Relaxed structures: Ga2Al5BAs8

One point defect at a time was put into Ga2Al5BAs8: Ga vacancy; Al-on-As antisite (site 1 of 4); As vacancy (site 2 of 4). The perfect cell has 32 atoms. Its lattice was held, and the atoms relaxed.

Ga2Al5BAs8 (Fmm2), relaxed in r2SCAN:
{"group": "Fmm2", "cell": {"a": 7.879, "b": 15.76, "c": 11.101}, "sites": [["Al", "4a", 0, 0, 0.7497], ["Al", "16e", 0.248, 0.1203, 0.0002], ["As", "8b", 0.25, 0.25, 0.1198], ["As", "8c", 0, 0.1081, 0.3679], ["As", "8c", 0, 0.129, 0.872], ["As", "8d", 0.2236, 0, 0.1397], ["B", "4a", 0, 0, 0.253], ["Ga", "8c", 0, 0.2416, 0.2489]]}

Ga2Al5BAs8 (Fmm2), relaxed in PBEsol:
{"group": "Fmm2", "cell": {"a": 7.866, "b": 15.735, "c": 11.08}, "sites": [["Al", "4a", 0, 0, 0.7495], ["Al", "16e", 0.2481, 0.1199, 0.0002], ["As", "8b", 0.25, 0.25, 0.1196], ["As", "8c", 0, 0.1071, 0.3676], ["As", "8c", 0, 0.1296, 0.8715], ["As", "8d", 0.2218, 0, 0.1408], ["B", "4a", 0, 0, 0.2531], ["Ga", "8c", 0, 0.2408, 0.2488]]}

A neutral Ga vacancy in Ga2Al5BAs8 (Fmm2), 32-atom cell, relaxed in r2SCAN:
31
Lattice="7.8786 0 0 0 7.88 -5.5505 0 7.88 5.5505" pbc="T T T"
As 3.939 6.139 -4.119
As 3.939 9.57 -4.069
As 0 10.043 -3.957
B 3.939 7.846 -2.811
Al 0 7.898 -2.818
Ga 3.939 4.063 -2.748
Ga 3.939 11.677 -2.731
As 2.171 7.855 -1.558
As 5.708 7.855 -1.558
As 1.817 11.797 -1.497
As 6.061 11.797 -1.497
As 1.964 3.938 -1.303
As 5.915 3.938 -1.303
Al 1.974 9.809 -0.064
Al 5.905 9.809 -0.064
Al 1.942 13.795 -0.067
Al 5.936 13.795 -0.067
Al 1.897 1.913 0.089
Al 5.981 1.913 0.089
Al 1.944 5.981 0.057
Al 5.934 5.981 0.057
As 3.939 5.849 1.437
As 0 9.584 1.441
As 3.939 9.936 1.385
As 0 13.716 1.386
As 0 6.169 1.56
B 0 7.884 2.772
Al 3.939 7.904 2.778
Ga 0 11.691 2.793
As 1.755 7.906 4.024
As 6.124 7.906 4.024

A neutral Ga vacancy in Ga2Al5BAs8 (Fmm2), 32-atom cell, relaxed in PBEsol:
31
Lattice="7.8659 0 0 0 7.8677 -5.54 0 7.8677 5.54" pbc="T T T"
As 3.933 6.133 -4.118
As 3.933 9.547 -4.046
As 0 10.124 -3.879
B 3.933 7.826 -2.808
Al 0 7.908 -2.832
Ga 3.933 4.063 -2.739
Ga 3.933 11.651 -2.685
As 2.176 7.84 -1.569
As 5.69 7.84 -1.569
As 1.727 11.778 -1.556
As 6.139 11.778 -1.556
As 1.957 3.929 -1.292
As 5.909 3.929 -1.292
Al 1.964 9.808 -0.084
Al 5.902 9.808 -0.084
Al 1.94 13.758 -0.083
Al 5.926 13.758 -0.083
Al 1.876 1.906 0.112
Al 5.99 1.906 0.112
Al 1.923 5.978 0.069
Al 5.943 5.978 0.069
As 3.933 5.826 1.444
As 0 9.539 1.434
As 3.933 9.938 1.367
As 0 13.691 1.38
As 0 6.107 1.62
B 0 7.861 2.771
Al 3.933 7.901 2.768
Ga 0 11.654 2.78
As 1.739 7.897 4.015
As 6.127 7.897 4.015

A neutral Al-on-As antisite (site 1 of 4) in Ga2Al5BAs8 (Fmm2), 32-atom cell, relaxed in r2SCAN:
32
Lattice="7.8786 0 0 0 7.88 -5.5505 0 7.88 5.5505" pbc="T T T"
As 0.027 5.862 -4.104
As 3.942 6.185 -4.065
As 3.923 9.555 -4.119
Ga 3.942 4.071 -2.762
Al 0.002 7.906 -2.764
B 3.926 7.896 -2.799
Ga 3.941 11.649 -2.805
As 2.177 7.904 -1.551
As 5.69 7.871 -1.565
As 1.97 3.94 -1.33
As 5.909 3.94 -1.332
As 1.97 11.82 -1.343
Al 5.909 11.82 -1.307
Al 1.945 1.88 -0.031
Al 5.927 1.898 -0.004
Al 1.994 6 -0.031
Al 5.89 5.982 -0.004
Al 1.971 9.786 0.004
Al 1.969 13.854 0.004
Al 5.881 9.707 0.06
Al 5.937 13.933 0.06
As 0.007 2.034 1.407
As 3.933 5.846 1.407
As 0.016 6.205 1.431
As 3.913 9.898 1.447
As 7.876 9.575 1.485
Ga 7.877 4.111 2.746
B 0.013 7.864 2.752
Al 3.937 7.854 2.786
Ga 7.876 11.689 2.789
As 1.762 7.856 3.999
As 6.128 7.889 3.986

A neutral Al-on-As antisite (site 1 of 4) in Ga2Al5BAs8 (Fmm2), 32-atom cell, relaxed in PBEsol:
32
Lattice="7.8659 0 0 0 7.8677 -5.54 0 7.8677 5.54" pbc="T T T"
As 0.026 5.843 -4.094
As 3.938 6.189 -4.057
As 3.916 9.522 -4.111
Ga 3.937 4.077 -2.757
Al 0.001 7.892 -2.756
B 3.919 7.882 -2.795
Ga 3.938 11.611 -2.794
As 2.187 7.891 -1.56
As 5.666 7.852 -1.576
As 1.966 3.934 -1.326
As 5.899 3.934 -1.327
As 1.966 11.802 -1.34
Al 5.899 11.802 -1.293
Al 1.939 1.871 -0.029
Al 5.92 1.889 -0.002
Al 1.994 5.997 -0.029
Al 5.879 5.978 -0.002
Al 1.964 9.765 0.003
Al 1.969 13.838 0.003
Al 5.871 9.68 0.052
Al 5.928 13.924 0.052
As 0.006 2.045 1.418
As 3.927 5.823 1.418
As 0.017 6.213 1.429
As 3.907 9.893 1.446
As 7.861 9.546 1.483
Ga 7.861 4.125 2.745
B 0.014 7.854 2.745
Al 3.932 7.843 2.784
Ga 7.862 11.659 2.783
As 1.746 7.845 3.98
As 6.133 7.883 3.964

A neutral As vacancy (site 2 of 4) in Ga2Al5BAs8 (Fmm2), 32-atom cell, spin-polarized, relaxed in r2SCAN:
31
Lattice="7.8786 0 0 0 7.88 -5.5505 0 7.88 5.5505" pbc="T T T"
As 3.939 6.171 -4.086
Al 0 7.834 -2.869
Ga 3.939 4.049 -2.746
Ga 0 11.95 -2.657
B 3.939 7.484 -2.52
As 2.161 7.886 -1.563
As 5.718 7.886 -1.563
As 2.113 11.79 -1.468
As 5.765 11.79 -1.468
As 1.951 4.008 -1.327
As 5.927 4.008 -1.327
Al 1.987 13.828 -0.075
Al 5.891 13.828 -0.075
Al 2.001 9.829 -0.022
Al 5.878 9.829 -0.022
Al 2.038 2.057 0.126
Al 5.841 2.057 0.126
Al 1.968 6.027 0.059
Al 5.911 6.027 0.059
As 0 13.68 1.316
As 3.939 5.856 1.433
As 3.939 9.89 1.429
As 0 2.07 1.456
As 0 9.606 1.46
As 0 6.206 1.569
Ga 3.939 3.451 2.247
Al 3.939 7.877 2.818
B 0 7.958 2.813
Ga 0 11.701 2.768
As 1.802 7.978 4.094
As 6.077 7.978 4.094

A neutral As vacancy (site 2 of 4) in Ga2Al5BAs8 (Fmm2), 32-atom cell, spin-polarized, relaxed in PBEsol:
31
Lattice="7.8659 0 0 0 7.8677 -5.54 0 7.8677 5.54" pbc="T T T"
As 3.933 6.182 -4.091
Al 0 7.82 -2.886
Ga 3.933 4.064 -2.732
Ga 0 11.931 -2.649
B 3.933 7.477 -2.521
As 2.164 7.886 -1.578
As 5.702 7.886 -1.578
As 2.128 11.769 -1.483
As 5.738 11.769 -1.483
As 1.95 3.999 -1.309
As 5.916 3.999 -1.309
Al 1.981 13.808 -0.088
Al 5.885 13.808 -0.088
Al 1.997 9.819 -0.019
Al 5.869 9.819 -0.019
Al 2.09 2.038 0.149
Al 5.776 2.038 0.149
Al 1.967 6.03 0.064
Al 5.899 6.03 0.064
As 0 13.63 1.313
As 0 2.077 1.434
As 3.933 5.834 1.45
As 3.933 9.885 1.439
As 0 9.576 1.462
As 0 6.211 1.576
Ga 3.933 3.409 2.223
B 0 7.946 2.811
Al 3.933 7.864 2.829
Ga 0 11.661 2.779
As 1.78 7.975 4.081
As 6.086 7.975 4.081
